Relaxed structures: UWB4

In UWB4, a fraction x of the U atoms was replaced by La. Every composition used one cell of 12 atoms with 2 of these sites, and the atoms and the lattice relaxed.

LaUW2B8 (Amm2), spin-polarized, relaxed in r2SCAN (doubtful):
{"group": "Amm2", "cell": {"a": 3.707, "b": 7.477, "c": 9.608}, "sites": [["B", "2b", 0.5, 0, 0.0885], ["B", "2b", 0.5, 0, 0.9062], ["B", "4e", 0.5, 0.1256, 0.5045], ["B", "4e", 0.5, 0.2194, 0.8423], ["B", "4e", 0.5, 0.2257, 0.1559], ["La", "2a", 0, 0, 0.3019], ["U", "2a", 0, 0, 0.7013], ["W", "4d", 0, 0.1702, 0.9983]]}

LaWB4 (Cmmm), relaxed in PBEsol:
{"group": "Cmmm", "cell": {"a": 7.561, "b": 9.692, "c": 3.708}, "sites": [["B", "4h", 0.1339, 0.5, 0.5], ["B", "4j", 0, 0.0896, 0.5], ["B", "8q", 0.2213, 0.1545, 0.5], ["La", "4i", 0, 0.3022, 0], ["W", "4g", 0.1659, 0, 0]]}
